Monoclinic Ba3SrCd4Sb4Br4 from first principles

This crystal was derived from SrCdSbBr (R-3m) by replacing 75% of the Sr by Ba in an ordered pattern.

VASP relaxed the cell in PBEsol, with PBE PAW potentials (Br, Sr_sv, Cd, Sb, Ba_sv_GW), a 520 eV cutoff, Gaussian smearing of 0.02 eV. That geometry also served for the hybrid HSE06 (VASP). A copy was also relaxed with the machine-learned potential PET-MAD-S 1.6.

Computing times, on virtual CPUs of a shared AMD EPYC server
Method | k-points | One run
PBEsol (VASP) | 6×3×2 | not given
r2SCAN (GPAW) | 6×3×2 | 11 min on 8 CPUs
mTASK (VASP) | 6×3×2 | not given
r2SCAN0 (VASP) | 3×2×1 | not given
HSE06 (VASP) | 3×2×1 | not given
PET-MAD-S 1.6 | n/a | under 1 s on 1 CPU
One run is the wall time to compute the 16-atom cell from scratch, at fixed geometry with those k-points, plus any analysis of its bands, orbitals and charges, which differs between methods.

Spin-orbit coupling is left out of the properties listed below, though the crystal holds Sb. The formation energy's elemental references include the Br2 molecule.

The crystal is monoclinic (Pm). Its primitive cell in POSCAR format:
Ba3SrCd4Sb4Br4
1.0
-2.4075 -4.1699 0
-7.2146 4.1654 -0.016
2.382 -1.3752 -13.1627
Br Ba Sr Cd Sb
4 3 1 4 4
Direct
0 0.8252 0.4089
0.5 0.2764 0.3994
0 0.2056 0.592
0.5 0.6876 0.58
0 0.899 0.6946
0.5 0.4025 0.7041
0.5 0.6014 0.3105
0 0.0978 0.2914
0 0.6942 0.0834
0.5 0.1945 0.0817
0 0.3056 0.9211
0.5 0.808 0.9238
0.5 0.1164 0.8565
0 0.6212 0.8592
0.5 0.8826 0.1469
0 0.382 0.1464

Band gap (eV): PBEsol gives 0.11, HSE06 gives 0.80
Formation energy (eV/atom): PBEsol gives −1.189, PET-MAD-S 1.6 gives −1.401
Volume per atom (Å³): PBEsol gives 33.01, PET-MAD-S 1.6 gives 34.41
Bulk modulus (GPa): PET-MAD-S 1.6 gives 27

The PBEsol gap is so narrow that the bands may be crossed or inverted. r2SCAN0 typically makes a semiconductor's gap 0.7 eV too wide. The hybrid r2SCAN0 in the program VASP disagrees on the band gap, giving 1.61 eV.

At 0 K, PET-MAD-S 1.6 finds no imaginary vibration in a supercell of 64 atoms.